Tetragonal Sc2InAlN4 from first principles

The starting structure is that of ScN (Fm-3m), with 1/4 of the Sc replaced by In and 1/4 of the Sc replaced by Al in one ordered arrangement.

Method
r2SCAN: meta-GGA DFT (VASP), gave the structure
HSE06: hybrid DFT (VASP), relaxed for itself
PBEsol: plane-wave DFT (VASP), relaxed for itself

Computing times, on virtual CPUs of a shared Intel Xeon server
Method | k-points | One run
r2SCAN (VASP) | 8×8×3 | not given
r2SCAN (GPAW) | 8×8×3 | 13 min on 6 CPUs
PBEsol (VASP) | 8×8×3 | not given
rSCAN (GPAW) | 8×8×3 | 36 min on 2 CPUs
TASK (GPAW) | 8×8×3 | 18 min on 2 CPUs
HSE06 (VASP) | 7×7×3 | not given
MN12-SX (VASP) | 5×5×2 | not given
One run is the wall time to compute the 8-atom cell from scratch, at fixed geometry with those k-points, plus any analysis of its bands, orbitals and charges, which differs between methods. Semilocal runs correct the energies, forces and stresses of HSE06 (VASP) for a coarse k-mesh, and a single run's time leaves them out.

Structure
The crystal is tetragonal (P4mm). Its primitive cell in POSCAR format:
Sc2InAlN4
1.0
3.1721 0 0
0 3.1721 0
0 0 8.8397
N Al Sc In
4 1 2 1
Direct
0 0 0.2437
0.5 0.5 0.5205
0 0 0.7539
0.5 0.5 0.9886
0.5 0.5 0.7532
0 0 0.9889
0.5 0.5 0.2452
0 0 0.506

Sc has 6 N at 2.08 to 2.43 Å; Al has 6 N at 2.06 to 2.24 Å; In has 6 N at 2.19 to 2.32 Å.

Stability
At 0 K, PBEsol finds it unstable, with imaginary vibration at the zone centre (down to 104i cm⁻¹).

Properties
Band gap (eV): r2SCAN gives 0.60, HSE06 gives 1.28, PBEsol gives 0.11
Formation energy (eV/atom): r2SCAN gives −1.335, HSE06 gives −1.220, PBEsol gives −1.236
Volume per atom (Å³): r2SCAN gives 11.12, HSE06 gives 11.02, PBEsol gives 10.97
Harmonic-mean electron mass (m_e): r2SCAN gives 0.308
Harmonic-mean hole mass (m_e): r2SCAN gives 0.62
Highest TO phonon at Γ (cm⁻¹): PBEsol gives 734

In r2SCAN the gap is indirect; the valence edge is mainly N p; the conduction edge is mainly Sc d.